Crystal record: HgZnGe2Bi4 (I-4)

HgZnGe2Bi4 was modelled from HgZnSn2Sb4 (I-4) by replacing Sb by Bi, then replacing Sn by Ge.

Structure relaxed by r2SCAN in a DFT program. Relaxed separately: the machine-learned potential SevenNet-l3i5.

Computing times, on virtual CPUs of a shared Intel Xeon server
Method | k-points | One run
r2SCAN | 7×7×7 | 3.1 min on 2 CPUs
r2SCAN+SOC | 7×7×7 | 7.9 min on 4 CPUs
HSE06 | 6×6×6 | 2.9 min on 12 CPUs
HSE12s | 6×6×6 | 2.6 min on 12 CPUs
SevenNet-l3i5 | n/a | under 1 s on 1 CPU
One run is the wall time to compute the 8-atom cell from scratch, at fixed geometry with those k-points, plus any analysis of its bands, orbitals and charges, which differs between methods.

The density of states is a broadened average over interpolated bands, and can be 20% or more from the value at the Fermi level itself.

The crystal is tetragonal, I-4 (No. 82), with a = 6.475 Å, c = 12.715 Å. Its sites are Zn 2d (1/2, 0, 1/4); Ge 2b (0, 0, 1/2), 2c (0, 1/2, 1/4); Bi 8g (0.245, 0.240, 0.3710); Hg 2a (0, 0, 0).

Property | r2SCAN | SevenNet-l3i5
Formation energy (eV/atom) | 0.167 | 0.150
Volume per atom (Å³) | 33.32 | 35.21
Bulk modulus (GPa) | n/a | 35
Density of states at E_F (states/eV per atom) | 0.11 | n/a
Highest phonon at Γ (cm⁻¹) | 186 | 154

It has no band gap in r2SCAN. It has none in HSE06 or HSE12s either.

At 0 K, r2SCAN finds no imaginary vibration at the zone centre, though PBEsol in a DFT program finds a vibration that is very soft or unstable. In r2SCAN it is unstable against its elements.